Relaxed structures: CuAgO3

In CuAgO3, every O atom was replaced by S or Se. Each began in the structure of CuAgO3, and the atoms and the lattice relaxed within its symmetry.

CuAgO3 (C2), relaxed in r2SCAN (VASP):
{"group": "C2", "cell": {"a": 10.032, "b": 3.599, "c": 7.836, "beta": 127.57}, "sites": [["Ag", "4c", 0.0834, 0.244, 0.9004], ["Cu", "4c", 0.1776, 0.5071, 0.5875], ["O", "2a", 0, 0.8805, 0], ["O", "2b", 0, 0.21, 0.5], ["O", "4c", 0.1617, 0.3668, 0.3489], ["O", "4c", 0.1836, 0.6409, 0.822]]}

CuAgO3 (C2), relaxed in PBEsol (VASP):
{"group": "C2", "cell": {"a": 9.988, "b": 3.598, "c": 7.804, "beta": 127.66}, "sites": [["Ag", "4c", 0.0834, 0.2438, 0.9005], ["Cu", "4c", 0.1779, 0.5064, 0.5879], ["O", "2a", 0, 0.8792, 0], ["O", "2b", 0, 0.2077, 0.5], ["O", "4c", 0.1619, 0.3687, 0.348], ["O", "4c", 0.1826, 0.6419, 0.8223]]}

CuAgS3 (C2), unstable to distortion according to a learned potential, relaxed in PBEsol (VASP):
{"group": "C2", "cell": {"a": 10.813, "b": 3.994, "c": 9.6, "beta": 119.06}, "sites": [["Ag", "4c", 0.0914, 0.2543, 0.9069], ["Cu", "4c", 0.1878, 0.5296, 0.6048], ["S", "2a", 0, 0.8161, 0], ["S", "2b", 0, 0.1823, 0.5], ["S", "4c", 0.1239, 0.3229, 0.3577], ["S", "4c", 0.1963, 0.6982, 0.8288]]}

CuAgSe3 (C2), relaxed in PBEsol (VASP):
{"group": "C2", "cell": {"a": 13.479, "b": 3.944, "c": 9.674, "beta": 125.82}, "sites": [["Ag", "4c", 0.0921, 0.0685, 0.9111], ["Cu", "4c", 0.1869, 0.6149, 0.5831], ["Se", "2a", 0, 0.5587, 0], ["Se", "2b", 0, 0.3559, 0.5], ["Se", "4c", 0.164, 0.5729, 0.8107], ["Se", "4c", 0.1823, 0.5906, 0.3313]]}
